Computed properties of CuAu2Zn (P4mm)

CuAu2Zn was built from NiAu2Zn (P4mm) by replacing Ni by Cu.

Method
We optimised the atoms and lattice with plane-wave r2SCAN in our DFT code, keeping the symmetry. For comparison we relaxed it with PBEsol (our DFT code).

Computing times, on virtual CPUs of a shared AMD EPYC server
Method | k-points | One run
r2SCAN (our DFT code) | 14×14×6 | 56 s on 1 CPU
PBEsol (our DFT code) | 14×14×6 | 33 s on 1 CPU
r2SCAN+rVV10 (VASP) | 14×14×6 | not given
r2SCAN-L (VASP) | 14×14×6 | not given
HSE06 (our DFT code) | 11×11×5 | 52 s on 4 CPUs
One run is the wall time to compute the 4-atom cell from scratch, at fixed geometry with those k-points, plus any analysis of its bands, orbitals and charges, which differs between methods.

The cell's proportions changed by 27% as it relaxed. A machine-learned potential finds that this structure, once disturbed, distorts and gains at least 7 meV per atom. The plasma energy is the unscreened one, from the bands' slopes on the Fermi surface, which was sampled on a fine grid of its own, and not on the k-mesh. It is not the plasmon's energy, which is shifted by transitions between bands. Among metals that have been measured, Drude fits to optical data mostly come within 10% of such values for simple and noble metals. They are up to about 40% lower for transition metals and their compounds, and lower still for strongly correlated ones. The mean over directions is a root mean square. Spin-orbit coupling can matter with Au: in tests on metals with 5d elements, it lowered the plasma energy by 5% typically and 17% at most. The product ρλ of resistivity and mean free path follows from the Fermi surface alone, which was sampled on a fine grid of its own, and not on the k-mesh. It assumes one mean free path λ for all electrons, and gives neither ρ nor λ by itself. The smaller it is, the less resistivity a thin film's or wire's surfaces add. As a guide to real films it is rough: among metals that have been measured, fits to resistivity against thickness match it for some, and are larger for most, at times tenfold. The mean over directions is a harmonic one. Spin-orbit coupling can matter with Au: in tests on W and Pt, it raised ρλ by 10 to 25%.

Structure
The crystal is tetragonal, P4mm (No. 99), with a = 3.161 Å, c = 6.051 Å. Its sites are Cu 1a (0, 0, 0.994); Zn 1b (1/2, 1/2, 0.207); Au 1a (0, 0, 0.449), 1b (1/2, 1/2, 0.759).

Properties
Property | r2SCAN | PBEsol
Formation energy (eV/atom) | −0.113 | −0.112
Volume per atom (Å³) | 15.11 | 14.76
Drude plasma energy (mean over directions), in eV | 8.13 | 8.05
Resistivity times mean free path, ρλ (mean over directions), in 10⁻¹⁶ Ω m² | 9.1 | 8.9

It has no band gap in r2SCAN. It has none in HSE06 either.

Stability
At 0 K, PBEsol finds almost no stiffness against one strain.